Relaxed structures: In2Al3As4Sb

One point defect at a time was put into In2Al3As4Sb: As vacancy (site 3 of 4); In vacancy (next to 3 As and 1 Sb). The perfect cell has 30 atoms. Its lattice was held, and the atoms relaxed.

A neutral As vacancy (site 3 of 4) in In2Al3As4Sb (R3m), 30-atom cell, spin-polarized, relaxed in PBEsol (VASP):
29
Lattice="-6.3025 3.6387 0 6.3025 3.6387 0 -2.1008 -1.2129 -17.1276" pbc="T T T"
Al -4.18 2.406 -16.836
Al -0.013 2.418 -16.834
Al 4.195 2.454 -16.836
As -4.198 2.421 -14.338
As -0.001 2.425 -14.335
As 4.2 2.431 -14.338
Al -2.1 1.213 -13.62
Al -4.201 4.85 -13.567
Al -0.001 4.853 -13.567
As -4.196 4.844 -11.131
As -0.004 4.86 -11.131
In 2.431 3.829 -10.451
In -0.336 0.205 -10.449
In -2.092 3.245 -10.449
As -0.028 0.017 -7.752
As -2.1 3.606 -7.752
As 2.125 3.653 -7.753
Al -4.202 2.425 -7.01
Al -0.001 2.425 -6.999
Al 4.2 2.426 -7.01
As -4.217 2.435 -4.528
As 0.015 2.435 -4.514
As -2.101 6.046 -4.528
In -2.105 1.21 -3.588
In -4.197 4.849 -3.536
In 0 4.857 -3.536
Sb -2.114 1.205 -0.733
Sb -4.188 4.845 -0.699
Sb 0.001 4.867 -0.699

A neutral In vacancy (next to 3 As and 1 Sb) in In2Al3As4Sb (R3m), 30-atom cell, spin-polarized, relaxed in PBEsol (VASP):
29
Lattice="-6.3025 3.6387 0 6.3025 3.6387 0 -2.1008 -1.2129 -17.1276" pbc="T T T"
Al -4.198 2.291 -16.931
Al 0.116 2.493 -16.931
Al 4.087 2.496 -16.931
As -4.2 2.414 -14.451
As 0.006 2.429 -14.452
As 4.192 2.433 -14.451
Al -2.102 1.213 -13.681
Al 2.1 1.213 -13.697
Al 0 4.851 -13.697
As -2.098 1.214 -11.212
As -4.202 4.846 -11.236
As -0.005 4.854 -11.236
In 2.09 3.632 -10.256
In -6.294 3.633 -10.243
In -2.102 3.649 -10.243
As -6.288 3.631 -7.596
As 2.087 3.631 -7.605
As -2.1 3.655 -7.596
Al -4.176 2.41 -6.821
Al -0.023 2.412 -6.819
Al 4.201 2.456 -6.821
As -3.893 2.247 -4.36
As -0.308 2.248 -4.358
As 4.201 2.782 -4.36
In 2.101 1.212 -3.69
In 0 4.852 -3.69
Sb -2.101 1.213 -1.222
Sb -4.2 4.851 -0.815
Sb 0.001 4.853 -0.815
